Relaxed structures: HfTa2Nb2N5

Biaxial strain was applied to HfTa2Nb2N5 in the (001) plane. Positive strain is tensile. The atoms and the rest of the lattice relaxed, so that the only stress is the imposed one.

HfTa2Nb2N5 (I4mm), -0.75% biaxial strain in the (001) plane, relaxed in PBEsol (VASP):
{"group": "I4mm", "cell": {"a": 3.074, "c": 22.398}, "sites": [["Hf", "2a", 0, 0, 0.4982], ["N", "2a", 0, 0, 0.0015], ["N", "2a", 0, 0, 0.2066], ["N", "2a", 0, 0, 0.4025], ["N", "2a", 0, 0, 0.5952], ["N", "2a", 0, 0, 0.7945], ["Nb", "2a", 0, 0, 0.6935], ["Nb", "2a", 0, 0, 0.8949], ["Ta", "2a", 0, 0, 0.1068], ["Ta", "2a", 0, 0, 0.3062]]}

HfTa2Nb2N5 (I4mm), +0.75% biaxial strain in the (001) plane, relaxed in PBEsol (VASP) (doubtful):
{"group": "I4mm", "cell": {"a": 3.12, "c": 22.238}, "sites": [["Hf", "2a", 0, 0, 0.498], ["N", "2a", 0, 0, 0.0017], ["N", "2a", 0, 0, 0.2061], ["N", "2a", 0, 0, 0.4018], ["N", "2a", 0, 0, 0.5956], ["N", "2a", 0, 0, 0.7951], ["Nb", "2a", 0, 0, 0.6942], ["Nb", "2a", 0, 0, 0.8957], ["Ta", "2a", 0, 0, 0.1064], ["Ta", "2a", 0, 0, 0.3055]]}

HfTa2Nb2N5 (I4mm), +1.5% biaxial strain in the (001) plane, relaxed in PBEsol (VASP) (doubtful):
{"group": "I4mm", "cell": {"a": 3.143, "c": 22.155}, "sites": [["Hf", "2a", 0, 0, 0.4979], ["N", "2a", 0, 0, 0.0017], ["N", "2a", 0, 0, 0.2058], ["N", "2a", 0, 0, 0.4013], ["N", "2a", 0, 0, 0.5958], ["N", "2a", 0, 0, 0.7955], ["Nb", "2a", 0, 0, 0.6947], ["Nb", "2a", 0, 0, 0.8961], ["Ta", "2a", 0, 0, 0.1062], ["Ta", "2a", 0, 0, 0.305]]}

HfTa2Nb2N5 (I4mm), +1.5% biaxial strain in the (001) plane, other dimensions held, relaxed in PBEsol (VASP) (doubtful):
{"group": "I4mm", "cell": {"a": 3.143, "c": 22.319}, "sites": [["Hf", "2a", 0, 0, 0.498], ["N", "2a", 0, 0, 0.0017], ["N", "2a", 0, 0, 0.206], ["N", "2a", 0, 0, 0.4016], ["N", "2a", 0, 0, 0.5956], ["N", "2a", 0, 0, 0.7953], ["Nb", "2a", 0, 0, 0.6943], ["Nb", "2a", 0, 0, 0.8957], ["Ta", "2a", 0, 0, 0.1065], ["Ta", "2a", 0, 0, 0.3054]]}
